Relaxed structures: KSrWNbO6

In KSrWNbO6, every K atom was replaced by Cs or Tl. Each began in the structure of KSrWNbO6, and the atoms and the lattice relaxed within its symmetry.

CsSrWNbO6 (F-43m), relaxed in PBE (VASP):
{"group": "F-43m", "cell": {"a": 8.153}, "sites": [["Cs", "4d", 0.25, 0.25, 0.75], ["Nb", "4a", 0, 0, 0], ["O", "24f", 0, 0, 0.2536], ["Sr", "4c", 0.25, 0.25, 0.25], ["W", "4b", 0, 0, 0.5]]}

TlSrWNbO6 (F-43m), relaxed in PBE (VASP):
{"group": "F-43m", "cell": {"a": 8.089}, "sites": [["Nb", "4a", 0, 0, 0], ["O", "24f", 0, 0, 0.2533], ["Sr", "4c", 0.25, 0.25, 0.25], ["Tl", "4d", 0.25, 0.25, 0.75], ["W", "4b", 0, 0, 0.5]]}

TlSrWNbO6 (F-43m), held on the lattice of KSrWNbO6, relaxed in r2SCAN (VASP):
{"group": "F-43m", "cell": {"a": 7.978}, "sites": [["Nb", "4a", 0, 0, 0], ["O", "24f", 0, 0, 0.2532], ["Sr", "4c", 0.25, 0.25, 0.25], ["Tl", "4d", 0.25, 0.25, 0.75], ["W", "4b", 0, 0, 0.5]]}

TlSrWNbO6 (F-43m), held on the lattice of KSrWNbO6, relaxed in PBE (VASP):
{"group": "F-43m", "cell": {"a": 8.032}, "sites": [["Nb", "4a", 0, 0, 0], ["O", "24f", 0, 0, 0.2531], ["Sr", "4c", 0.25, 0.25, 0.25], ["Tl", "4d", 0.25, 0.25, 0.75], ["W", "4b", 0, 0, 0.5]]}
